Relaxed structures: InBiO2

In InBiO2, a fraction x of the Bi atoms was replaced by Sb. Every composition used one cell of 16 atoms with 4 of these sites, and the atoms and the lattice relaxed.

InBiO2 (R-3m), relaxed in r2SCAN:
{"group": "R-3m", "cell": {"a": 3.348, "c": 20.704}, "sites": [["Bi", "3a", 0, 0, 0], ["In", "3b", 0, 0, 0.5], ["O", "6c", 0, 0, 0.1149]]}

InBiO2 (R-3m), relaxed in PBEsol:
{"group": "R-3m", "cell": {"a": 3.341, "c": 20.677}, "sites": [["Bi", "3a", 0, 0, 0], ["In", "3b", 0, 0, 0.5], ["O", "6c", 0, 0, 0.1145]]}

In4Bi3SbO8 (R-3m), relaxed in PBEsol:
{"group": "R-3m", "cell": {"a": 6.66, "c": 20.562}, "sites": [["Bi", "9e", 0, 0.5, 0], ["In", "3b", 0, 0, 0.5], ["In", "9d", 0, 0.5, 0.5], ["O", "6c", 0, 0, 0.1116], ["O", "18h", 0.0011, 0.5006, 0.8853], ["Sb", "3a", 0, 0, 0]]}

In2BiSbO4 (P2/m), relaxed in r2SCAN:
{"group": "P2/m", "cell": {"a": 5.773, "b": 3.32, "c": 7.086, "beta": 105.75}, "sites": [["Bi", "1e", 0.5, 0.5, 0], ["In", "1f", 0, 0.5, 0.5], ["In", "1g", 0.5, 0, 0.5], ["O", "2m", 0.1113, 0, 0.3368], ["O", "2n", 0.3834, 0.5, 0.6541], ["Sb", "1a", 0, 0, 0]]}

In2BiSbO4 (P2/m), relaxed in PBEsol:
{"group": "P2/m", "cell": {"a": 5.756, "b": 3.311, "c": 7.081, "beta": 105.72}, "sites": [["Bi", "1e", 0.5, 0.5, 0], ["In", "1f", 0, 0.5, 0.5], ["In", "1g", 0.5, 0, 0.5], ["O", "2m", 0.111, 0, 0.3355], ["O", "2n", 0.3837, 0.5, 0.6553], ["Sb", "1a", 0, 0, 0]]}

In4BiSb3O8 (R-3m), relaxed in PBEsol:
{"group": "R-3m", "cell": {"a": 6.613, "c": 20.334}, "sites": [["Bi", "3b", 0, 0, 0.5], ["In", "3a", 0, 0, 0], ["In", "9e", 0, 0.5, 0], ["O", "6c", 0, 0, 0.3849], ["O", "18h", 0.0011, 0.5005, 0.612], ["Sb", "9d", 0, 0.5, 0.5]]}

InSbO2 (R-3m), relaxed in r2SCAN:
{"group": "R-3m", "cell": {"a": 3.307, "c": 20.213}, "sites": [["In", "3b", 0, 0, 0.5], ["O", "6c", 0, 0, 0.1126], ["Sb", "3a", 0, 0, 0]]}

InSbO2 (R-3m), relaxed in PBEsol:
{"group": "R-3m", "cell": {"a": 3.296, "c": 20.22}, "sites": [["In", "3b", 0, 0, 0.5], ["O", "6c", 0, 0, 0.1122], ["Sb", "3a", 0, 0, 0]]}
